Relaxed structures: SnSi5

In SnSi5, every Sn atom was replaced by C, Ge or Pb. Each began in the structure of SnSi5, and the atoms and the lattice relaxed within its symmetry.

SnSi5 (C2/m), relaxed in LDA (VASP):
{"group": "C2/m", "cell": {"a": 20.423, "b": 3.933, "c": 6.499, "beta": 90.21}, "sites": [["Si", "4i", 0.057, 0, 0.9639], ["Si", "4i", 0.1139, 0.5, 0.0673], ["Si", "4i", 0.1218, 0.5, 0.4271], ["Si", "4i", 0.2232, 0.5, 0.9347], ["Si", "4i", 0.2257, 0.5, 0.5648], ["Sn", "4i", 0.0624, 0, 0.5732]]}

CSi5 (C2/m), relaxed in LDA (VASP):
{"group": "C2/m", "cell": {"a": 18.666, "b": 3.533, "c": 5.904, "beta": 91.09}, "sites": [["C", "4i", 0.0396, 0, 0.4561], ["Si", "4i", 0.0485, 0, 0.1264], ["Si", "4i", 0.0876, 0.5, 0.5509], ["Si", "4i", 0.1017, 0.5, 0.9508], ["Si", "4i", 0.2133, 0.5, 0.4466], ["Si", "4i", 0.2184, 0.5, 0.0603]]}

GeSi5 (C2/m), relaxed in LDA (VASP):
{"group": "C2/m", "cell": {"a": 19.902, "b": 3.834, "c": 6.336, "beta": 90.01}, "sites": [["Ge", "4i", 0.0571, 0, 0.5656], ["Si", "4i", 0.0559, 0, 0.9428], ["Si", "4i", 0.1117, 0.5, 0.0644], ["Si", "4i", 0.1132, 0.5, 0.4358], ["Si", "4i", 0.2224, 0.5, 0.9367], ["Si", "4i", 0.2229, 0.5, 0.5636]]}

GeSi5 (P-1), held on the lattice of SnSi5, relaxed in LDA (VASP):
{"group": "P-1", "cell": {"a": 3.933, "b": 6.498, "c": 10.4, "alpha": 89.86, "beta": 79.12, "gamma": 90.0}, "sites": [["Ge", "2i", 0.057, 0.5651, 0.8855], ["Si", "2i", 0.0559, 0.943, 0.8881], ["Si", "2i", 0.2771, 0.4368, 0.4458], ["Si", "2i", 0.2776, 0.0631, 0.4448], ["Si", "2i", 0.387, 0.5641, 0.2265], ["Si", "2i", 0.3884, 0.9357, 0.2234]]}
